Relaxed structures: CaLaInSn

One point defect at a time was put into CaLaInSn: Sn-on-Ca antisite; Ca-on-Sn antisite; Sn interstitial. The perfect cell has 32 atoms. Its lattice was held, and the atoms relaxed.

CaLaInSn (F-43m), relaxed in PBEsol:
{"group": "F-43m", "cell": {"a": 7.696}, "sites": [["Ca", "4a", 0, 0, 0], ["In", "4d", 0.25, 0.25, 0.75], ["La", "4b", 0, 0, 0.5], ["Sn", "4c", 0.25, 0.25, 0.25]]}

CaLaInSn (F-43m), relaxed in r2SCAN+SOC:
{"group": "F-43m", "cell": {"a": 7.808}, "sites": [["Ca", "4a", 0, 0, 0], ["In", "4d", 0.25, 0.25, 0.75], ["La", "4b", 0, 0, 0.5], ["Sn", "4c", 0.25, 0.25, 0.25]]}

A neutral Sn-on-Ca antisite in CaLaInSn (F-43m), 32-atom cell, relaxed in r2SCAN:
{"group": "F-43m", "cell": {"a": 15.623}, "sites": [["Ca", "4b", 0, 0, 0.5], ["Ca", "24g", 0, 0.25, 0.75], ["In", "16e", 0.1213, 0.1213, 0.6213], ["In", "16e", 0.1278, 0.1278, 0.1278], ["La", "4c", 0.25, 0.25, 0.25], ["La", "4d", 0.25, 0.25, 0.75], ["La", "24f", 0, 0, 0.2265], ["Sn", "4a", 0, 0, 0], ["Sn", "16e", 0.1216, 0.1216, 0.3784], ["Sn", "16e", 0.1318, 0.1318, 0.8682]]}

A neutral Sn-on-Ca antisite in CaLaInSn (F-43m), 32-atom cell, relaxed in PBEsol:
{"group": "F-43m", "cell": {"a": 15.392}, "sites": [["Ca", "4b", 0, 0, 0.5], ["Ca", "24g", 0.0001, 0.25, 0.75], ["In", "16e", 0.1222, 0.1222, 0.6222], ["In", "16e", 0.1274, 0.1274, 0.1274], ["La", "4c", 0.25, 0.25, 0.25], ["La", "4d", 0.25, 0.25, 0.75], ["La", "24f", 0, 0, 0.2307], ["Sn", "4a", 0, 0, 0], ["Sn", "16e", 0.1222, 0.1222, 0.3778], ["Sn", "16e", 0.1305, 0.1305, 0.8695]]}

A neutral Sn-on-Ca antisite in CaLaInSn (F-43m), 32-atom cell, relaxed in r2SCAN+SOC:
{"group": "F-43m", "cell": {"a": 15.617}, "sites": [["Ca", "4b", 0, 0, 0.5], ["Ca", "24g", 0, 0.25, 0.75], ["In", "16e", 0.1212, 0.1212, 0.6212], ["In", "16e", 0.1279, 0.1279, 0.1279], ["La", "4c", 0.25, 0.25, 0.25], ["La", "4d", 0.25, 0.25, 0.75], ["La", "24f", 0, 0, 0.2264], ["Sn", "4a", 0, 0, 0], ["Sn", "16e", 0.1215, 0.1215, 0.3785], ["Sn", "16e", 0.1319, 0.1319, 0.8681]]}

A neutral Ca-on-Sn antisite in CaLaInSn (F-43m), 32-atom cell, relaxed in r2SCAN:
{"group": "F-43m", "cell": {"a": 15.623}, "sites": [["Ca", "4a", 0, 0, 0], ["Ca", "16e", 0.1242, 0.1242, 0.6242], ["Ca", "16e", 0.1307, 0.1307, 0.1307], ["In", "4c", 0.25, 0.25, 0.25], ["In", "4d", 0.25, 0.25, 0.75], ["In", "24f", 0, 0, 0.2339], ["La", "16e", 0.1176, 0.1176, 0.3824], ["La", "16e", 0.133, 0.133, 0.867], ["Sn", "4b", 0, 0, 0.5], ["Sn", "24g", 0.0049, 0.25, 0.25]]}

A neutral Ca-on-Sn antisite in CaLaInSn (F-43m), 32-atom cell, relaxed in PBEsol:
{"group": "F-43m", "cell": {"a": 15.392}, "sites": [["Ca", "4a", 0, 0, 0], ["Ca", "16e", 0.1246, 0.1246, 0.6246], ["Ca", "16e", 0.1304, 0.1304, 0.1304], ["In", "4c", 0.25, 0.25, 0.25], ["In", "4d", 0.25, 0.25, 0.75], ["In", "24f", 0, 0, 0.2361], ["La", "16e", 0.1185, 0.1185, 0.3815], ["La", "16e", 0.1318, 0.1318, 0.8682], ["Sn", "4b", 0, 0, 0.5], ["Sn", "24g", 0.0041, 0.25, 0.25]]}

A neutral Ca-on-Sn antisite in CaLaInSn (F-43m), 32-atom cell, relaxed in r2SCAN+SOC:
{"group": "F-43m", "cell": {"a": 15.617}, "sites": [["Ca", "4a", 0, 0, 0], ["Ca", "16e", 0.1243, 0.1243, 0.6243], ["Ca", "16e", 0.1307, 0.1307, 0.1307], ["In", "4c", 0.25, 0.25, 0.25], ["In", "4d", 0.25, 0.25, 0.75], ["In", "24f", 0, 0, 0.234], ["La", "16e", 0.1175, 0.1175, 0.3825], ["La", "16e", 0.1329, 0.1329, 0.8671], ["Sn", "4b", 0, 0, 0.5], ["Sn", "24g", 0.005, 0.25, 0.25]]}

A neutral Sn interstitial in CaLaInSn (F-43m), 32-atom cell, relaxed in r2SCAN:
{"group": "Imm2", "cell": {"a": 11.047, "b": 11.047, "c": 15.623}, "sites": [["Ca", "4c", 0.2086, 0, 0.2283], ["Ca", "4c", 0.2457, 0.5, 0.2606], ["Ca", "4d", 0, 0.2506, 0.4999], ["Ca", "4d", 0, 0.2673, 0.9943], ["In", "2a", 0, 0, 0.0937], ["In", "2a", 0, 0, 0.6697], ["In", "2b", 0, 0.5, 0.1244], ["In", "2b", 0, 0.5, 0.6153], ["In", "8e", 0.2413, 0.2298, 0.3763], ["La", "4c", 0.2081, 0, 0.5359], ["La", "4c", 0.2421, 0.5, 0.4869], ["La", "4d", 0, 0.2555, 0.2473], ["La", "4d", 0, 0.2767, 0.7472], ["Sn", "2a", 0, 0, 0.3784], ["Sn", "2a", 0, 0, 0.8711], ["Sn", "2b", 0, 0.5, 0.3693], ["Sn", "4c", 0.1224, 0.5, 0.8769], ["Sn", "8e", 0.2474, 0.2417, 0.1234]]}

A neutral Sn interstitial in CaLaInSn (F-43m), 32-atom cell, relaxed in PBEsol:
{"group": "Imm2", "cell": {"a": 10.884, "b": 10.884, "c": 15.392}, "sites": [["Ca", "4c", 0.2076, 0, 0.2284], ["Ca", "4c", 0.2447, 0.5, 0.2597], ["Ca", "4d", 0, 0.2501, 0.5013], ["Ca", "4d", 0, 0.266, 0.9932], ["In", "2a", 0, 0, 0.0933], ["In", "2a", 0, 0, 0.6691], ["In", "2b", 0, 0.5, 0.1198], ["In", "2b", 0, 0.5, 0.6181], ["In", "8e", 0.2399, 0.2331, 0.3763], ["La", "4c", 0.2067, 0, 0.5345], ["La", "4c", 0.2404, 0.5, 0.4883], ["La", "4d", 0, 0.2566, 0.246], ["La", "4d", 0, 0.2751, 0.7491], ["Sn", "2a", 0, 0, 0.3775], ["Sn", "2a", 0, 0, 0.8732], ["Sn", "2b", 0, 0.5, 0.3698], ["Sn", "4c", 0.1231, 0.5, 0.8764], ["Sn", "8e", 0.2479, 0.2425, 0.1238]]}

A neutral Sn interstitial in CaLaInSn (F-43m), 32-atom cell, relaxed in r2SCAN+SOC:
{"group": "Imm2", "cell": {"a": 11.043, "b": 11.043, "c": 15.617}, "sites": [["Ca", "4c", 0.2086, 0.5, 0.2282], ["Ca", "4c", 0.2457, 0, 0.2606], ["Ca", "4d", 0, 0.2326, 0.9944], ["Ca", "4d", 0, 0.2493, 0.4999], ["In", "2a", 0, 0, 0.1247], ["In", "2a", 0, 0, 0.6152], ["In", "2b", 0, 0.5, 0.0938], ["In", "2b", 0, 0.5, 0.6698], ["In", "8e", 0.2415, 0.2701, 0.3763], ["La", "4c", 0.2081, 0.5, 0.5359], ["La", "4c", 0.2422, 0, 0.4868], ["La", "4d", 0, 0.2232, 0.7471], ["La", "4d", 0, 0.2447, 0.2473], ["Sn", "2a", 0, 0, 0.3692], ["Sn", "2b", 0, 0.5, 0.3783], ["Sn", "2b", 0, 0.5, 0.8709], ["Sn", "4c", 0.1224, 0, 0.8768], ["Sn", "8e", 0.2472, 0.2584, 0.1234]]}
